Relaxed structures: Mg3Pt2Al

In Mg3Pt2Al, one Pt atom in 8 was replaced by Fe, Cu or Au. All runs used one cell of 24 atoms, in which the atoms and the lattice relaxed.

Mg3Pt2Al (Fd-3m), relaxed in PBEsol (VASP):
{"group": "Fd-3m", "origin": 2, "cell": {"a": 11.782}, "sites": [["Al", "16c", 0, 0, 0], ["Mg", "48f", 0.072, 0.375, 0.875], ["Pt", "32e", 0.0353, 0.0353, 0.2147]]}

Fe substituting for Pt in Mg3Pt2Al (Fd-3m), 1 in 8, spin-polarized, relaxed in PBEsol (VASP):
{"group": "R3m", "cell": {"a": 8.321, "c": 20.338}, "sites": [["Al", "3a", 0, 0, 0.626], ["Al", "9b", 0.0014, 0.5007, 0.1262], ["Fe", "3a", 0, 0, 0.8285], ["Mg", "9b", 0.0688, 0.5344, 0.983], ["Mg", "9b", 0.0718, 0.5359, 0.732], ["Mg", "9b", 0.201, 0.4021, 0.851], ["Mg", "9b", 0.2048, 0.4096, 0.6002], ["Pt", "3a", 0, 0, 0.4104], ["Pt", "9b", 0.0957, 0.5479, 0.3885], ["Pt", "9b", 0.2134, 0.4268, 0.1974]]}

Cu substituting for Pt in Mg3Pt2Al (Fd-3m), 1 in 8, relaxed in PBEsol (VASP):
{"group": "R3m", "cell": {"a": 8.341, "c": 20.302}, "sites": [["Al", "3a", 0, 0, 0.6265], ["Al", "9b", 0.0052, 0.5026, 0.1245], ["Cu", "3a", 0, 0, 0.8319], ["Mg", "9b", 0.071, 0.5355, 0.9822], ["Mg", "9b", 0.0713, 0.5356, 0.7315], ["Mg", "9b", 0.2021, 0.4042, 0.6012], ["Mg", "9b", 0.2028, 0.4055, 0.8509], ["Pt", "3a", 0, 0, 0.4098], ["Pt", "9b", 0.0952, 0.5476, 0.3895], ["Pt", "9b", 0.2137, 0.4274, 0.1974]]}

Au substituting for Pt in Mg3Pt2Al (Fd-3m), 1 in 8, relaxed in PBEsol (VASP):
{"group": "R3m", "cell": {"a": 8.367, "c": 20.408}, "sites": [["Al", "3a", 0, 0, 0.6258], ["Al", "9b", 0.0065, 0.5032, 0.1234], ["Au", "3a", 0, 0, 0.8421], ["Mg", "9b", 0.0709, 0.5354, 0.982], ["Mg", "9b", 0.071, 0.5355, 0.7319], ["Mg", "9b", 0.1985, 0.3969, 0.6018], ["Mg", "9b", 0.2036, 0.4072, 0.8506], ["Pt", "3a", 0, 0, 0.4091], ["Pt", "9b", 0.0943, 0.5471, 0.3878], ["Pt", "9b", 0.2138, 0.4275, 0.1969]]}
